Relaxed structures: Ca4Au2AsP

In Ca4Au2AsP, every As atom was replaced by Sb or Bi. Each began in the structure of Ca4Au2AsP, and the atoms and the lattice relaxed within its symmetry.

Ca4Au2AsP (P2/m), relaxed in r2SCAN:
{"group": "P2/m", "cell": {"a": 7.122, "b": 4.332, "c": 7.505, "beta": 110.57}, "sites": [["As", "1e", 0.5, 0.5, 0], ["Au", "1a", 0, 0, 0], ["Au", "1f", 0, 0.5, 0.5], ["Ca", "2m", 0.2859, 0, 0.7579], ["Ca", "2n", 0.2867, 0.5, 0.2661], ["P", "1g", 0.5, 0, 0.5]]}

Ca4Au2SbP (started in P2/m), relaxed in PBEsol:
{"group": "P4/mmm", "cell": {"a": 5.091, "c": 7.248}, "sites": [["Au", "1a", 0, 0, 0], ["Au", "1d", 0.5, 0.5, 0.5], ["Ca", "4i", 0, 0.5, 0.2615], ["P", "1b", 0, 0, 0.5], ["Sb", "1c", 0.5, 0.5, 0]]}

Ca4Au2SbP (P2/m), relaxed in HISS:
{"group": "P2/m", "cell": {"a": 5.184, "b": 5.181, "c": 7.366, "beta": 90.01}, "sites": [["Au", "1a", 0, 0, 0], ["Au", "1h", 0.5, 0.5, 0.5], ["Ca", "2m", 0.4999, 0, 0.7396], ["Ca", "2n", 0, 0.5, 0.2606], ["P", "1c", 0, 0, 0.5], ["Sb", "1e", 0.5, 0.5, 0]]}

Ca4Au2BiP (started in P2/m), relaxed in PBEsol:
{"group": "P4/mmm", "cell": {"a": 5.118, "c": 7.311}, "sites": [["Au", "1a", 0, 0, 0], ["Au", "1d", 0.5, 0.5, 0.5], ["Bi", "1c", 0.5, 0.5, 0], ["Ca", "4i", 0, 0.5, 0.2651], ["P", "1b", 0, 0, 0.5]]}

Ca4Au2BiP (P2/m), relaxed in r2SCAN+D3(BJ)-ATM:
{"group": "P2/m", "cell": {"a": 5.152, "b": 5.151, "c": 7.344, "beta": 90.02}, "sites": [["Au", "1a", 0, 0, 0], ["Au", "1h", 0.5, 0.5, 0.5], ["Bi", "1e", 0.5, 0.5, 0], ["Ca", "2m", 0.4999, 0, 0.736], ["Ca", "2n", 0, 0.5, 0.2641], ["P", "1c", 0, 0, 0.5]]}

Ca4Au2BiP (P2/m), relaxed in HISS:
{"group": "P2/m", "cell": {"a": 5.21, "b": 5.213, "c": 7.423, "beta": 90.02}, "sites": [["Au", "1a", 0, 0, 0], ["Au", "1h", 0.5, 0.5, 0.5], ["Bi", "1e", 0.5, 0.5, 0], ["Ca", "2m", 0.4998, 0, 0.7364], ["Ca", "2n", 0, 0.5, 0.7362], ["P", "1c", 0, 0, 0.5]]}

Ca4Au2SbP (P2/m), held on the lattice of Ca4Au2AsP, relaxed in r2SCAN:
{"group": "P2/m", "cell": {"a": 7.121, "b": 4.334, "c": 7.504, "beta": 110.57}, "sites": [["Au", "1a", 0, 0, 0], ["Au", "1f", 0, 0.5, 0.5], ["Ca", "2m", 0.2707, 0, 0.7394], ["Ca", "2n", 0.277, 0.5, 0.2734], ["P", "1g", 0.5, 0, 0.5], ["Sb", "1e", 0.5, 0.5, 0]]}

Ca4Au2SbP (P2/m), held on the lattice of Ca4Au2AsP, relaxed in PBEsol:
{"group": "P2/m", "cell": {"a": 6.793, "b": 4.343, "c": 7.532, "beta": 111.65}, "sites": [["Au", "1a", 0, 0, 0], ["Au", "1f", 0, 0.5, 0.5], ["Ca", "2m", 0.2653, 0, 0.7376], ["Ca", "2n", 0.2699, 0.5, 0.2712], ["P", "1g", 0.5, 0, 0.5], ["Sb", "1e", 0.5, 0.5, 0]]}

Ca4Au2SbP (P2/m), held on the lattice of Ca4Au2AsP, relaxed in HISS:
{"group": "P2/m", "cell": {"a": 7.306, "b": 4.339, "c": 7.514, "beta": 110.06}, "sites": [["Au", "1a", 0, 0, 0], ["Au", "1f", 0, 0.5, 0.5], ["Ca", "2m", 0.2791, 0, 0.7422], ["Ca", "2n", 0.2851, 0.5, 0.2762], ["P", "1g", 0.5, 0, 0.5], ["Sb", "1e", 0.5, 0.5, 0]]}
